Relaxed structures: Ge2SiN4

In Ge2SiN4, one Ge atom in 8 (4-fold site) was replaced by Ga, In or Sb. All runs used one cell of 28 atoms, in which the atoms and the lattice relaxed.

Ge2SiN4 (R3m), relaxed in PBEsol (VASP):
{"group": "R3m", "cell": {"a": 5.709, "c": 13.967}, "sites": [["Ge", "3a", 0, 0, 0.7511], ["Ge", "9b", 0.1667, 0.3334, 0.9584], ["N", "3a", 0, 0, 0.3704], ["N", "3a", 0, 0, 0.8839], ["N", "9b", 0.0159, 0.508, 0.8729], ["N", "9b", 0.1805, 0.3609, 0.7091], ["Si", "3a", 0, 0, 0.1248], ["Si", "3a", 0, 0, 0.4987]]}

Ga substituting for Ge (4-fold site) in Ge2SiN4 (R3m), 1 in 8, spin-polarized, relaxed in PBEsol (VASP):
28
Lattice="2.857 4.9485 0 2.857 -4.9485 0 -2.857 1.6495 -9.3645" pbc="T T T"
Ge -1.435 2.47 -8.774
Ge 1.435 2.47 -8.774
Ge 0 4.956 -8.774
N 2.857 1.649 -7.772
N 1.497 -0.864 -7.578
N 0 1.729 -7.578
N 1.36 4.084 -7.578
Si 0 0 -7.007
Si 0 3.299 -6.407
Ga 2.857 1.649 -5.868
N 1.569 -2.393 -5.267
N 2.857 -0.163 -5.267
N 1.288 2.556 -5.267
N 0 0 -5.208
Ge 1.44 -0.832 -4.107
Ge 0 1.663 -4.107
Ge 1.417 4.117 -4.107
N 2.857 -1.649 -3.025
N 1.359 0.784 -2.896
N 4.355 0.784 -2.896
N 2.857 3.38 -2.896
Si 2.857 1.649 -2.327
Si 0 0 -1.757
Ge 2.857 -1.649 -1.183
N 2.857 -3.433 -0.606
N 1.313 -0.758 -0.606
N 4.401 -0.758 -0.606
N 2.857 1.649 -0.523

In substituting for Ge (4-fold site) in Ge2SiN4 (R3m), 1 in 8, relaxed in PBEsol (VASP):
28
Lattice="2.8828 4.9931 0 2.8828 -4.9931 0 -2.8828 1.6644 -9.4562" pbc="T T T"
Ge -1.444 2.495 -8.893
Ge 1.444 2.495 -8.893
Ge 0 4.996 -8.893
N 2.883 1.664 -7.98
N 1.514 -0.874 -7.65
N 0 1.748 -7.65
N 1.369 4.119 -7.65
Si 0 0 -7.075
Si 0 3.329 -6.472
In 2.883 1.664 -5.953
N 1.651 -2.375 -5.272
N 2.883 -0.242 -5.272
N 1.232 2.618 -5.272
N 0 0 -5.248
Ge 1.458 -0.842 -4.108
Ge 0 1.683 -4.108
Ge 1.425 4.151 -4.108
N 2.883 -1.664 -3.028
N 1.373 0.793 -2.923
N 4.393 0.793 -2.923
N 2.883 3.408 -2.923
Si 2.883 1.664 -2.345
Si 0 0 -1.764
Ge 2.883 -1.664 -1.196
N 2.883 -3.457 -0.63
N 1.33 -0.768 -0.63
N 4.435 -0.768 -0.63
N 2.883 1.664 -0.534

Sb substituting for Ge (4-fold site) in Ge2SiN4 (R3m), 1 in 8, relaxed in PBEsol (VASP):
28
Lattice="2.8891 5.004 0 2.8891 -5.004 0 -2.8891 1.668 -9.419" pbc="T T T"
Ge -1.434 2.508 -8.87
Ge 1.434 2.508 -8.87
Ge 0 4.992 -8.87
N 2.889 1.668 -7.882
N 1.516 -0.875 -7.619
N 0 1.751 -7.619
N 1.373 4.129 -7.619
Si 0 0 -7.03
Si 0 3.336 -6.49
Sb 2.889 1.668 -5.907
N 1.643 -2.388 -5.276
N 2.889 -0.229 -5.276
N 1.246 2.616 -5.276
N 0 0 -5.223
Ge 1.446 -0.835 -4.079
Ge 0 1.669 -4.079
Ge 1.444 4.169 -4.079
N 2.889 -1.668 -3.041
N 1.38 0.797 -2.912
N 4.398 0.797 -2.912
N 2.889 3.41 -2.912
Si 2.889 1.668 -2.333
Si 0 0 -1.754
Ge 2.889 -1.668 -1.196
N 2.889 -3.471 -0.614
N 1.327 -0.766 -0.614
N 4.451 -0.766 -0.614
N 2.889 1.668 -0.544
